Relaxed structures: PbF2

The amount of Bi in strained PbF2 was varied, by putting it in place of one Pb atom in cells of 24 and 12 atoms. In each cell the atoms and the lattice normal to the strained plane relaxed.

Bi substituting for Pb in PbF2 (R-3m), under -3% of biaxial strain in the (111) plane, 12.5% Bi, relaxed in PBEsol (GPAW):
{"group": "R-3m", "cell": {"a": 8.082, "c": 21.218}, "sites": [["Bi", "3a", 0, 0, 0], ["F", "6c", 0, 0, 0.1177], ["F", "6c", 0, 0, 0.3771], ["F", "18h", 0.0034, 0.5017, 0.8783], ["F", "18h", 0.0156, 0.5078, 0.6252], ["Pb", "3b", 0, 0, 0.5], ["Pb", "9d", 0, 0.5, 0.5], ["Pb", "9e", 0, 0.5, 0]]}

Bi substituting for Pb in PbF2 (R-3m), under -3% of biaxial strain in the (111) plane, 25% Bi, spin-polarized, relaxed in PBEsol (GPAW):
{"group": "R-3m", "cell": {"a": 8.082, "c": 10.789}, "sites": [["Bi", "3a", 0, 0, 0], ["F", "6c", 0, 0, 0.2728], ["F", "18h", 0.013, 0.5065, 0.7515], ["Pb", "9e", 0, 0.5, 0]]}
